Relaxed structures: Ge7C

One point defect at a time was put into Ge7C: C vacancy; Ge vacancy (site 3 of 7); Ge vacancy (site 7 of 7). The perfect cell has 32 atoms. Its lattice was held, and the atoms relaxed.

Ge7C (P3m1), relaxed in PBEsol (GPAW):
{"group": "P3m1", "cell": {"a": 3.822, "c": 12.718}, "sites": [["C", "1a", 0, 0, 0.7158], ["Ge", "1a", 0, 0, 0.0249], ["Ge", "1a", 0, 0, 0.2175], ["Ge", "1a", 0, 0, 0.5575], ["Ge", "1b", "1/3", "2/3", 0.2906], ["Ge", "1b", "1/3", "2/3", 0.4823], ["Ge", "1b", "1/3", "2/3", 0.7586], ["Ge", "1b", "1/3", "2/3", 0.9529]]}

A neutral C vacancy in Ge7C (P3m1), 32-atom cell, relaxed in PBEsol (GPAW):
{"group": "P3m1", "cell": {"a": 7.644, "c": 12.718}, "sites": [["C", "3d", 0.5117, 0.0234, 0.7078], ["Ge", "1a", 0, 0, 0.0117], ["Ge", "1a", 0, 0, 0.2051], ["Ge", "1a", 0, 0, 0.6637], ["Ge", "1b", "1/3", "2/3", 0.2938], ["Ge", "1b", "1/3", "2/3", 0.4876], ["Ge", "1b", "1/3", "2/3", 0.7508], ["Ge", "1b", "1/3", "2/3", 0.9485], ["Ge", "3d", 0.0017, 0.5008, 0.0248], ["Ge", "3d", 0.2888, 0.1444, 0.4858], ["Ge", "3d", 0.3258, 0.1629, 0.2908], ["Ge", "3d", 0.3401, 0.17, 0.9459], ["Ge", "3d", 0.3712, 0.1856, 0.7503], ["Ge", "3d", 0.5001, 0.0001, 0.2193], ["Ge", "3d", 0.5059, 0.0119, 0.5497]]}

A neutral Ge vacancy (site 3 of 7) in Ge7C (P3m1), 32-atom cell, relaxed in PBEsol (GPAW):
{"group": "P3m1", "cell": {"a": 7.644, "c": 12.718}, "sites": [["C", "1a", 0, 0, 0.7162], ["C", "3d", 0.0038, 0.5019, 0.7139], ["Ge", "1a", 0, 0, 0.0642], ["Ge", "1a", 0, 0, 0.5588], ["Ge", "1b", "1/3", "2/3", 0.2821], ["Ge", "1b", "1/3", "2/3", 0.4748], ["Ge", "1b", "1/3", "2/3", 0.7599], ["Ge", "1b", "1/3", "2/3", 0.9558], ["Ge", "3d", 0.268, 0.134, 0.28], ["Ge", "3d", 0.3125, 0.1562, 0.9571], ["Ge", "3d", 0.3289, 0.1644, 0.7612], ["Ge", "3d", 0.3311, 0.1655, 0.4737], ["Ge", "3d", 0.5003, 0.0007, 0.5557], ["Ge", "3d", 0.503, 0.006, 0.0272], ["Ge", "3d", 0.5071, 0.0143, 0.2214]]}

A neutral Ge vacancy (site 7 of 7) in Ge7C (P3m1), 32-atom cell, relaxed in PBEsol (GPAW):
{"group": "P3m1", "cell": {"a": 7.644, "c": 12.718}, "sites": [["C", "1c", "2/3", "1/3", 0.7161], ["C", "3d", 0.1766, 0.3532, 0.7182], ["Ge", "1a", 0, 0, 0.297], ["Ge", "1a", 0, 0, 0.4889], ["Ge", "1a", 0, 0, 0.7819], ["Ge", "1c", "2/3", "1/3", 0.0173], ["Ge", "1c", "2/3", "1/3", 0.211], ["Ge", "1c", "2/3", "1/3", 0.5591], ["Ge", "3d", 0.0009, 0.5005, 0.2856], ["Ge", "3d", 0.0124, 0.5062, 0.9578], ["Ge", "3d", 0.0148, 0.5074, 0.7627], ["Ge", "3d", 0.1375, 0.275, 0.0165], ["Ge", "3d", 0.1635, 0.327, 0.211], ["Ge", "3d", 0.1693, 0.3386, 0.5619], ["Ge", "3d", 0.5003, 0.0006, 0.4783]]}
